CaZnSn (Pnma)

The starting structure is a calculated one from the Open Quantum Materials Database.

The geometry is from r2SCAN (our DFT code, 500 eV cutoff) under symmetry constraints. Single-point runs followed with the hybrid HSE06 (our DFT code). Values from PBEsol (our DFT code) and the machine-learned potential MACE-MPA-0 follow a separate relaxation.

Computing times, on virtual CPUs of a shared AMD EPYC server
Method | k-points | One run
r2SCAN (our DFT code) | 5×7×4 | 1.8 min on 2 CPUs
r2SCAN (VASP) | 5×7×4 | not given
PBEsol (our DFT code) | 5×7×4 | 70 s on 1 CPU
r2SCAN+SOC (our DFT code) | 5×7×4 | 2.4 min on 2 CPUs
HSE06 (our DFT code) | 5×7×4 | 69 s on 8 CPUs
HSEsol (our DFT code) | 5×7×4 | 77 s on 8 CPUs
MACE-MPA-0 | n/a | under 1 s on 1 CPU
One run is the wall time to compute the 12-atom cell from scratch, at fixed geometry with those k-points, plus any analysis of its bands, orbitals and charges, which differs between methods.

HSE06 tends to make a metal's bands too wide and its moments too large, so a GGA is often nearer to measurement. The density of states is a broadened average over interpolated bands, and can be 20% or more from the value at the Fermi level itself.

Formation energy (eV/atom): r2SCAN gives −0.567, PBEsol gives −0.541, MACE-MPA-0 gives −0.511
Volume per atom (Å³): r2SCAN gives 23.73, PBEsol gives 23.00, MACE-MPA-0 gives 24.13
Bulk modulus (GPa): PBEsol gives 53, MACE-MPA-0 gives 44
Density of states within 0.4 eV of E_F (states/eV per atom): r2SCAN gives 0.22, HSE06 gives 0.17, PBEsol gives 0.27
Highest phonon at Γ (cm⁻¹): PBEsol gives 209, MACE-MPA-0 gives 185

It has no band gap in r2SCAN. It has none in HSE06 or HSEsol either.

At 0 K, PBEsol finds no imaginary vibration at the zone centre.

The crystal is orthorhombic (Pnma). Its primitive cell in POSCAR format:
CaZnSn
1.0
7.6689 0 0
0 4.6472 0
0 0 7.9911
Ca Zn Sn
4 4 4
Direct
0.5017 0.25 0.7103
0.4983 0.75 0.2897
0.9983 0.75 0.2103
0.0017 0.25 0.7897
0.8252 0.25 0.4166
0.1748 0.75 0.5834
0.6748 0.75 0.9166
0.3252 0.25 0.0834
0.7144 0.25 0.0908
0.2856 0.75 0.9092
0.7856 0.75 0.5908
0.2144 0.25 0.4092